Monoclinic Sc3Mn2IrSn2Ge from first principles

This crystal was derived from Sc3Mn2IrGe3 (Amm2) by replacing 66.7% of the Ge by Sn in an ordered pattern.

Structure relaxed by r2SCAN in the program VASP. Relaxed separately: PBEsol (GPAW), the machine-learned potential PET-OMat-S and N12 (VASP).

Computing times, on virtual CPUs of a shared Intel Xeon server
Method | k-points | One run
r2SCAN (VASP) | 9×6×6 | not given
PBEsol (GPAW) | 9×6×6 | 8 min on 8 CPUs
N12 (VASP) | 9×6×6 | not given
PET-OMat-S | n/a | under 1 s on 1 CPU
PBEsol+DMFT (w2dynamics) | 8×6×6 | not given
One run is the wall time to compute the 9-atom cell from scratch, at fixed geometry with those k-points, plus any analysis of its bands, orbitals and charges, which differs between methods. DMFT's k-points and times are for primitive cells, which can have fewer atoms, and one run covers its bands and all the iterations of its loop.

r2SCAN tends to overstate a metal's moments. The formation energy's elemental references include antiferromagnetic fcc Mn. N12 is a nonseparable gradient functional of the Minnesota family, fitted to molecules and solids. The density of states is a broadened average over interpolated bands, and can be 20% or more from the value at the Fermi level itself. The spins were started parallel, and another order may lie lower.

Property | Method and value
Formation energy (eV/atom) | r2SCAN gives −0.668, PBEsol gives −0.536, PET-OMat-S gives −0.523, N12 gives −0.576
Spin moment per atom (μB) | r2SCAN gives 0.83, PBEsol gives 0.64, N12 gives 0.56
Volume per atom (Å³) | r2SCAN gives 19.14, PBEsol gives 17.93, PET-OMat-S gives 18.86, N12 gives 17.61
Bulk modulus (GPa) | PET-OMat-S gives 84
Density of states within 0.4 eV of E_F (states/eV per atom) | r2SCAN gives 0.49, PBEsol gives 0.72, N12 gives 0.82

It has no band gap in r2SCAN, and the states at the Fermi level are mainly Sc d and Mn d. Dynamical mean-field theory (PBEsol+DMFT in w2dynamics; U = 6 eV and J = 0.76 eV on Mn d) describes the paramagnet at 600 K. Such results depend on U and J. The paramagnet is a bad metal, in which d electrons of Mn scatter too strongly to form quasiparticles, so it has no mass enhancement. It has unscreened d moments of up to 3.4 μB.

At 0 K, PET-OMat-S finds a vibration that is very soft or unstable. Its r2SCAN energy of mixing from Sc3Mn2IrGe3 and Sc3Mn2IrSn3 in the Amm2 structure is +11 meV/atom.

The crystal is monoclinic (Pm). Its primitive cell in POSCAR format:
Sc3Mn2IrSn2Ge
1.0
4.2469 0 0
0 6.0656 3.2957
0 -6.1081 3.3678
Sc Mn Sn Ge Ir
3 2 2 1 1
Direct
0 0.031 0.048
0 0.5814 0.1431
0 0.1378 0.5586
0.5 0.7922 0.5355
0.5 0.5725 0.8108
0 0.5813 0.5766
0.5 0.2309 0.9045
0.5 0.9036 0.235
0.5 0.3182 0.3367